Crystal record: Sm3Ni8B6 (Fmmm)

The starting structure is that of Sr3Rh8B6 (Fmmm), with Sr replaced by Sm, and Rh replaced by Ni.

VASP relaxed the atoms and the lattice in PBE, with PBE PAW potentials (B, Ni_pv, Sm_3), a 520 eV cutoff, Gaussian smearing of 0.1 eV and 6×6×6 k-points along the computed cell's own vectors. The spins are collinear and spin–orbit coupling is left out, so no moment has an orbital part. An atom's moment is the part within a sphere round it, so the atoms' moments needn't add up to the cell's.

Computing times, on virtual CPUs of a shared Intel Xeon server
Method | k-points | Work | Runs | Total CPU time
PBE (VASP) | 6×6×6 | 1 cell of 17 atoms, relaxed | 6 | 4 h
A total includes any relaxation, mostly from another method's geometry, and further runs for band edges, spin states, other properties or references, whose cells and meshes can differ.

The 4f electrons of Sm are frozen in the core, as in Sm³⁺, so no computed moment includes theirs. By Hund's rules the free ion has 0.71 μB, from spin and orbit together, and a crystal's field can lower that. The PBE formation energy is against the pure elements, each relaxed by the same method, and has no fitted corrections. In a test on known compounds, such values lay typically 0.05 eV per atom from measured enthalpies, and over 0.18 in one case of ten. It doesn't show whether the crystal is stable against other compounds.

The crystal is orthorhombic, Fmmm (No. 69), with a = 5.042 Å, b = 9.129 Å, c = 17.287 Å. These and the sites are of the conventional cell, and the computed one has 17 atoms.

Element | Site | Position | Spin moment in PBE, without the 4f electrons of Sm (μB)
B | 16m | 0, 0.1472, 0.1711 | 0.00
B | 8h | 0, 0.1776, 0 | 0.00
Ni | 16j | 1/4, 1/4, 0.0930 | 0.00
Ni | 8i | 0, 0, 0.0767 | 0.00
Ni | 8f | 1/4, 1/4, 1/4 | 0.00
Sm | 8i | 0, 0, 0.3170 | 0.00
Sm | 4b | 0, 0, 1/2 | 0.00

Net spin moment of the 17-atom cell, without the 4f electrons of Sm: PBE gives 0.00 μB
Formation energy: PBE gives −0.391 eV/atom
Volume: PBE gives 11.70 Å³ per atom

In PBE the state given has no atom with a moment of 0.1 μB or more, and no gap or one of under 0.1 eV. Its spins started with sizes of 1.5 μB on Ni. The crystal was first relaxed from a start with parallel spins, and two other patterns of signs were then tried at that geometry. Both ended with much the same moments as the first. An order that wasn't tried may lie lower. The relaxation kept the symmetry of the atoms and their starting spins. Any distortions of under 0.02 Å were then averaged out.